V2Ru3Ir3 (R-3m)

V2Ru3Ir3 was built from VIr3 (Pm-3m) by making a 1 + 1 superlattice of Ir and Ru (111) planes.

Our DFT code relaxed the cell in r2SCAN, with our DFT code's soft PAW datasets, plane waves to 500 eV, Gaussian smearing of 0.1 eV. A copy was also relaxed with the hybrid HSE06 (our DFT code), PBEsol (our DFT code) and the machine-learned potential MACE-MPA-0.

Computing times, on virtual CPUs of a shared AMD EPYC server
Method | k-points | One run
r2SCAN (our DFT code) | 9×9×9 | 79 s on 1 CPU
r2SCAN (VASP) | 9×9×9 | not given
PBEsol (our DFT code) | 9×9×9 | 50 s on 1 CPU
r2SCAN+SOC (our DFT code) | 9×9×9 | 2.3 min on 2 CPUs
HSE06 (our DFT code) | 9×9×9 | 2.1 min on 12 CPUs
MACE-MPA-0 | n/a | under 1 s on 1 CPU
PBEsol+DMFT (w2dynamics) | 8×8×8 | not given
One run is the wall time to compute the 8-atom cell from scratch, at fixed geometry with those k-points, plus any analysis of its bands, orbitals and charges, which differs between methods. DMFT's k-points and times are for primitive cells, which can have fewer atoms, and one run covers its bands and all the iterations of its loop.

HSE06 tends to make a metal's bands too wide and its moments too large, so a GGA is often nearer to measurement. The density of states is a broadened average over interpolated bands, and can be 20% or more from the value at the Fermi level itself.

Property | Method and value
Formation energy (eV/atom) | r2SCAN gives −0.345, HSE06 gives −0.375, PBEsol gives −0.317, MACE-MPA-0 gives −0.302
Volume per atom (Å³) | r2SCAN gives 13.62, HSE06 gives 13.39, PBEsol gives 13.45, MACE-MPA-0 gives 14.04
Bulk modulus (GPa) | PBEsol gives 333, MACE-MPA-0 gives 308
Density of states within 0.4 eV of E_F (states/eV per atom) | r2SCAN gives 0.80, HSE06 gives 0.64, PBEsol gives 0.82
Shear modulus (GPa) | PBEsol gives 186, MACE-MPA-0 gives 179
Debye temperature from elasticity (K) | PBEsol gives 488, MACE-MPA-0 gives 481

It has no band gap in r2SCAN, and the states at the Fermi level are mainly Ru d and Ir d. It has none in HSE06 either. Dynamical mean-field theory (PBEsol+DMFT in w2dynamics; U = 4.7 eV and J = 0.62 eV on Ru d; U = 4.9 eV and J = 0.64 eV on V d) describes the paramagnet at 600 K. Such results depend on U and J. The paramagnet is a Fermi liquid. It has a mass enhancement of 1.2 and no large unscreened d moment.

At 0 K, PBEsol finds no imaginary vibration at the zone centre.

The crystal is trigonal (R-3m). Its primitive cell in extended XYZ format, in Å:
8
Lattice="5.3573 0 0 -2.6786 4.6395 0 2.6786 -1.5465 4.3852" pbc="T T T"
V 0 0 0
V 2.679 1.547 2.193
Ru 1.339 2.32 0
Ru 2.679 0 0
Ru -1.339 2.32 0
Ir 1.339 -0.773 2.193
Ir 0 1.547 2.193
Ir 4.018 -0.773 2.193